Relaxed structures: NiTa2O6

In NiTa2O6, one Ni atom in 4 was replaced by Ru, Ag or Pb. All runs used one cell of 36 atoms, in which the atoms and the lattice relaxed.

NiTa2O6 (P42/mnm), spin-polarized, relaxed in r2SCAN0:
{"group": "P4_2/mnm", "cell": {"a": 4.701, "c": 9.089}, "sites": [["Ni", "2a", 0, 0, 0], ["O", "4f", 0.1894, 0.8106, 0.5], ["O", "8j", 0.2028, 0.7972, 0.1748], ["Ta", "4e", 0, 0, 0.3315]]}

Ru substituting for Ni in NiTa2O6 (P42/mnm), 1 in 4, spin-polarized, relaxed in r2SCAN:
{"group": "Immm", "cell": {"a": 6.713, "b": 6.755, "c": 18.04}, "sites": [["Ni", "2c", 0, 0, 0.5], ["Ni", "4j", 0, 0.5, 0.2497], ["O", "4e", 0.189, 0.5, 0.5], ["O", "4f", 0.1908, 0.5, 0], ["O", "8l", 0, 0.1893, 0.2493], ["O", "8l", 0, 0.2036, 0.4126], ["O", "8l", 0, 0.2072, 0.0864], ["O", "8m", 0.2028, 0.5, 0.1637], ["O", "8m", 0.2037, 0.5, 0.3368], ["Ru", "2a", 0, 0, 0], ["Ta", "4i", 0, 0, 0.164], ["Ta", "4i", 0, 0, 0.3341], ["Ta", "4j", 0, 0.5, 0.0847], ["Ta", "4j", 0, 0.5, 0.4144]]}

Ru substituting for Ni in NiTa2O6 (P42/mnm), 1 in 4, spin-polarized, relaxed in PBEsol:
{"group": "Immm", "cell": {"a": 6.712, "b": 6.763, "c": 17.834}, "sites": [["Ni", "2c", 0, 0, 0.5], ["Ni", "4j", 0, 0.5, 0.2497], ["O", "4e", 0.1929, 0.5, 0.5], ["O", "4f", 0.1923, 0.5, 0], ["O", "8l", 0, 0.1905, 0.2491], ["O", "8l", 0, 0.2045, 0.4134], ["O", "8l", 0, 0.2068, 0.0844], ["O", "8m", 0.2031, 0.5, 0.1645], ["O", "8m", 0.2043, 0.5, 0.3362], ["Ru", "2a", 0, 0, 0], ["Ta", "4i", 0, 0, 0.1641], ["Ta", "4i", 0, 0, 0.3345], ["Ta", "4j", 0, 0.5, 0.0851], ["Ta", "4j", 0, 0.5, 0.4135]]}

Ru substituting for Ni in NiTa2O6 (P42/mnm), 1 in 4, spin-polarized, relaxed in r2SCAN+rVV10:
{"group": "Immm", "cell": {"a": 6.692, "b": 6.733, "c": 18.014}, "sites": [["Ni", "2c", 0, 0, 0.5], ["Ni", "4j", 0, 0.5, 0.2497], ["O", "4e", 0.1895, 0.5, 0.5], ["O", "4f", 0.1915, 0.5, 0], ["O", "8l", 0, 0.1902, 0.2494], ["O", "8l", 0, 0.2035, 0.4129], ["O", "8l", 0, 0.2071, 0.0863], ["O", "8m", 0.2027, 0.5, 0.1639], ["O", "8m", 0.2036, 0.5, 0.3366], ["Ru", "2a", 0, 0, 0], ["Ta", "4i", 0, 0, 0.1641], ["Ta", "4i", 0, 0, 0.3341], ["Ta", "4j", 0, 0.5, 0.0847], ["Ta", "4j", 0, 0.5, 0.4144]]}

Ru substituting for Ni in NiTa2O6 (P42/mnm), 1 in 4, spin-polarized, relaxed in r2SCAN0:
{"group": "Immm", "cell": {"a": 6.672, "b": 6.704, "c": 18.083}, "sites": [["Ni", "2c", 0, 0, 0.5], ["Ni", "4j", 0, 0.5, 0.2497], ["O", "4e", 0.1867, 0.5, 0.5], ["O", "4f", 0.1894, 0.5, 0], ["O", "8l", 0, 0.1882, 0.2496], ["O", "8l", 0, 0.2035, 0.4122], ["O", "8l", 0, 0.2069, 0.0879], ["O", "8m", 0.2029, 0.5, 0.1629], ["O", "8m", 0.2035, 0.5, 0.3373], ["Ru", "2a", 0, 0, 0], ["Ta", "4i", 0, 0, 0.1646], ["Ta", "4i", 0, 0, 0.3341], ["Ta", "4j", 0, 0.5, 0.0845], ["Ta", "4j", 0, 0.5, 0.4148]]}

Ru substituting for Ni in NiTa2O6 (P42/mnm), 1 in 4, spin-polarized, relaxed in HSE06:
{"group": "Immm", "cell": {"a": 6.711, "b": 6.752, "c": 18.077}, "sites": [["Ni", "2c", 0, 0, 0.5], ["Ni", "4j", 0, 0.5, 0.2496], ["O", "4e", 0.1874, 0.5, 0.5], ["O", "4f", 0.1891, 0.5, 0], ["O", "8l", 0, 0.1874, 0.2492], ["O", "8l", 0, 0.2039, 0.4119], ["O", "8l", 0, 0.2072, 0.0871], ["O", "8m", 0.203, 0.5, 0.1629], ["O", "8m", 0.2038, 0.5, 0.3375], ["Ru", "2a", 0, 0, 0], ["Ta", "4i", 0, 0, 0.1637], ["Ta", "4i", 0, 0, 0.3339], ["Ta", "4j", 0, 0.5, 0.0846], ["Ta", "4j", 0, 0.5, 0.4146]]}

Ag substituting for Ni in NiTa2O6 (P42/mnm), 1 in 4, spin-polarized, relaxed in r2SCAN:
{"group": "Immm", "cell": {"a": 6.699, "b": 6.737, "c": 18.396}, "sites": [["Ag", "2a", 0, 0, 0], ["Ni", "2c", 0, 0, 0.5], ["Ni", "4j", 0, 0.5, 0.249], ["O", "4e", 0.1841, 0.5, 0.5], ["O", "4f", 0.1883, 0.5, 0], ["O", "8l", 0, 0.1901, 0.2526], ["O", "8l", 0, 0.2037, 0.4139], ["O", "8l", 0, 0.2125, 0.0975], ["O", "8m", 0.2016, 0.5, 0.3366], ["O", "8m", 0.205, 0.5, 0.1637], ["Ta", "4i", 0, 0, 0.1701], ["Ta", "4i", 0, 0, 0.3364], ["Ta", "4j", 0, 0.5, 0.0851], ["Ta", "4j", 0, 0.5, 0.4132]]}

Ag substituting for Ni in NiTa2O6 (P42/mnm), 1 in 4, spin-polarized, relaxed in r2SCAN+rVV10:
{"group": "Immm", "cell": {"a": 6.677, "b": 6.714, "c": 18.369}, "sites": [["Ag", "2a", 0, 0, 0], ["Ni", "2c", 0, 0, 0.5], ["Ni", "4j", 0, 0.5, 0.249], ["O", "4e", 0.1849, 0.5, 0.5], ["O", "4f", 0.1891, 0.5, 0], ["O", "8l", 0, 0.191, 0.2527], ["O", "8l", 0, 0.2035, 0.4142], ["O", "8l", 0, 0.2122, 0.0973], ["O", "8m", 0.2015, 0.5, 0.3364], ["O", "8m", 0.2047, 0.5, 0.164], ["Ta", "4i", 0, 0, 0.1703], ["Ta", "4i", 0, 0, 0.3364], ["Ta", "4j", 0, 0.5, 0.085], ["Ta", "4j", 0, 0.5, 0.4134]]}

Ag substituting for Ni in NiTa2O6 (P42/mnm), 1 in 4, spin-polarized, relaxed in r2SCAN0:
{"group": "Immm", "cell": {"a": 6.656, "b": 6.696, "c": 18.397}, "sites": [["Ag", "2a", 0, 0, 0], ["Ni", "2c", 0, 0, 0.5], ["Ni", "4j", 0, 0.5, 0.2489], ["O", "4e", 0.184, 0.5, 0.5], ["O", "4f", 0.1873, 0.5, 0], ["O", "8l", 0, 0.1887, 0.2524], ["O", "8l", 0, 0.2038, 0.4132], ["O", "8l", 0, 0.2121, 0.0974], ["O", "8m", 0.2017, 0.5, 0.3371], ["O", "8m", 0.2049, 0.5, 0.1631], ["Ta", "4i", 0, 0, 0.1699], ["Ta", "4i", 0, 0, 0.3359], ["Ta", "4j", 0, 0.5, 0.0849], ["Ta", "4j", 0, 0.5, 0.4133]]}

Ag substituting for Ni in NiTa2O6 (P42/mnm), 1 in 4, spin-polarized, relaxed in HSE06:
{"group": "Immm", "cell": {"a": 6.697, "b": 6.74, "c": 18.422}, "sites": [["Ag", "2a", 0, 0, 0], ["Ni", "2c", 0, 0, 0.5], ["Ni", "4j", 0, 0.5, 0.2489], ["O", "4e", 0.1835, 0.5, 0.5], ["O", "4f", 0.1867, 0.5, 0], ["O", "8l", 0, 0.1881, 0.2524], ["O", "8l", 0, 0.2041, 0.4131], ["O", "8l", 0, 0.2126, 0.0976], ["O", "8m", 0.2019, 0.5, 0.3373], ["O", "8m", 0.2052, 0.5, 0.163], ["Ta", "4i", 0, 0, 0.1698], ["Ta", "4i", 0, 0, 0.3361], ["Ta", "4j", 0, 0.5, 0.0851], ["Ta", "4j", 0, 0.5, 0.4131]]}

Pb substituting for Ni in NiTa2O6 (P42/mnm), 1 in 4, spin-polarized, relaxed in r2SCAN:
{"group": "Immm", "cell": {"a": 6.75, "b": 6.825, "c": 18.538}, "sites": [["Ni", "2c", 0, 0, 0.5], ["Ni", "4j", 0, 0.5, 0.2496], ["O", "4g", 0, 0.3298, 0], ["O", "4h", 0, 0.3175, 0.5], ["O", "8l", 0, 0.2923, 0.3372], ["O", "8l", 0, 0.2957, 0.1626], ["O", "8m", 0.1908, 0, 0.2557], ["O", "8m", 0.2031, 0, 0.4148], ["O", "8m", 0.2144, 0, 0.1036], ["Pb", "2a", 0, 0, 0], ["Ta", "4i", 0, 0, 0.1749], ["Ta", "4i", 0, 0, 0.3389], ["Ta", "4j", 0, 0.5, 0.0865], ["Ta", "4j", 0, 0.5, 0.4129]]}

Pb substituting for Ni in NiTa2O6 (P42/mnm), 1 in 4, spin-polarized, relaxed in PBEsol:
{"group": "Immm", "cell": {"a": 6.746, "b": 6.822, "c": 18.386}, "sites": [["Ni", "2c", 0, 0, 0.5], ["Ni", "4j", 0, 0.5, 0.2493], ["O", "4g", 0, 0.3289, 0], ["O", "4h", 0, 0.3167, 0.5], ["O", "8l", 0, 0.2923, 0.3365], ["O", "8l", 0, 0.2957, 0.1635], ["O", "8m", 0.1928, 0, 0.2563], ["O", "8m", 0.2033, 0, 0.4159], ["O", "8m", 0.2138, 0, 0.1036], ["Pb", "2a", 0, 0, 0], ["Ta", "4i", 0, 0, 0.1756], ["Ta", "4i", 0, 0, 0.3396], ["Ta", "4j", 0, 0.5, 0.0869], ["Ta", "4j", 0, 0.5, 0.4125]]}

Pb substituting for Ni in NiTa2O6 (P42/mnm), 1 in 4, spin-polarized, relaxed in r2SCAN+rVV10:
{"group": "Immm", "cell": {"a": 6.728, "b": 6.802, "c": 18.508}, "sites": [["Ni", "2c", 0, 0, 0.5], ["Ni", "4j", 0, 0.5, 0.2496], ["O", "4g", 0, 0.3293, 0], ["O", "4h", 0, 0.3166, 0.5], ["O", "8l", 0, 0.2926, 0.3369], ["O", "8l", 0, 0.2958, 0.1629], ["O", "8m", 0.1917, 0, 0.2558], ["O", "8m", 0.2029, 0, 0.4151], ["O", "8m", 0.2142, 0, 0.1034], ["Pb", "2a", 0, 0, 0], ["Ta", "4i", 0, 0, 0.1751], ["Ta", "4i", 0, 0, 0.3388], ["Ta", "4j", 0, 0.5, 0.0865], ["Ta", "4j", 0, 0.5, 0.413]]}

Pb substituting for Ni in NiTa2O6 (P42/mnm), 1 in 4, spin-polarized, relaxed in r2SCAN0:
{"group": "Immm", "cell": {"a": 6.713, "b": 6.786, "c": 18.523}, "sites": [["Ni", "2c", 0, 0, 0.5], ["Ni", "4j", 0, 0.5, 0.2497], ["O", "4g", 0, 0.3303, 0], ["O", "4h", 0, 0.3183, 0.5], ["O", "8l", 0, 0.2923, 0.3377], ["O", "8l", 0, 0.2956, 0.162], ["O", "8m", 0.1892, 0, 0.2553], ["O", "8m", 0.2031, 0, 0.4142], ["O", "8m", 0.2147, 0, 0.1036], ["Pb", "2a", 0, 0, 0], ["Ta", "4i", 0, 0, 0.1744], ["Ta", "4i", 0, 0, 0.3384], ["Ta", "4j", 0, 0.5, 0.0862], ["Ta", "4j", 0, 0.5, 0.4131]]}

Pb substituting for Ni in NiTa2O6 (P42/mnm), 1 in 4, spin-polarized, relaxed in HSE06:
{"group": "Immm", "cell": {"a": 6.754, "b": 6.826, "c": 18.555}, "sites": [["Ni", "2c", 0, 0, 0.5], ["Ni", "4j", 0, 0.5, 0.2496], ["O", "4g", 0, 0.3305, 0], ["O", "4h", 0, 0.319, 0.5], ["O", "8l", 0, 0.292, 0.3379], ["O", "8l", 0, 0.2955, 0.1619], ["O", "8m", 0.1887, 0, 0.2554], ["O", "8m", 0.2034, 0, 0.4141], ["O", "8m", 0.2147, 0, 0.1037], ["Pb", "2a", 0, 0, 0], ["Ta", "4i", 0, 0, 0.1743], ["Ta", "4i", 0, 0, 0.3386], ["Ta", "4j", 0, 0.5, 0.0863], ["Ta", "4j", 0, 0.5, 0.413]]}
